Crystal record: Hf3Fe (Pnma)

This crystal was built from Zr3Fe (Cmcm) by replacing Zr by Hf, then relaxing it anew from a structure of space group Pnma.

VASP relaxed the cell in r2SCAN, with PBE PAW potentials (Fe, Hf_pv), a 450 eV cutoff, Gaussian smearing of 0.1 eV. A copy was also relaxed with PBEsol (VASP), the machine-learned potential MACE-MPA-0 and MS0 (VASP).

Computing times, on virtual CPUs of a shared Intel Xeon server
Method | k-points | One run
r2SCAN (VASP) | 5×4×6 | not given
r2SCAN (GPAW) | 5×4×6 | 31 min on 8 CPUs
PBEsol (VASP) | 5×4×6 | not given
LAK (VASP) | 5×4×6 | not given
MS0 (VASP) | 5×4×6 | not given
MACE-MPA-0 | n/a | under 1 s on 1 CPU
One run is the wall time to compute the 16-atom cell from scratch, at fixed geometry with those k-points, plus any analysis of its bands, orbitals and charges, which differs between methods.

The properties listed below are for a state with no moment on Fe. MS0 is the first meta-GGA “made simple”. The density of states is a broadened average over interpolated bands, and can be 20% or more from the value at the Fermi level itself.

Property | r2SCAN | PBEsol | MACE-MPA-0 | MS0
Formation energy (eV/atom) | 0.007 | −0.153 | −0.138 | −0.083
Volume per atom (Å³) | 19.19 | 18.66 | 19.46 | 18.81
Bulk modulus (GPa) | n/a | n/a | 109 | n/a
Density of states within 0.4 eV of E_F (states/eV per atom) | 1.00 | 1.07 | n/a | 0.99

It has no band gap in r2SCAN, and the states at the Fermi level are mainly Hf d and Fe d.

At 0 K, MACE-MPA-0 finds no imaginary vibration in a supercell of 64 atoms. In r2SCAN another structure, of space group P4/mmm, lies 30 meV/atom lower.

Orthorhombic, Pnma (No. 62), with a = 6.111 Å, b = 8.879 Å, c = 5.658 Å
Fe 4c (0.114, 3/4, 0.432)
Hf 4c (0.037, 1/4, 0.146), 8d (0.178, 0.061, 0.673)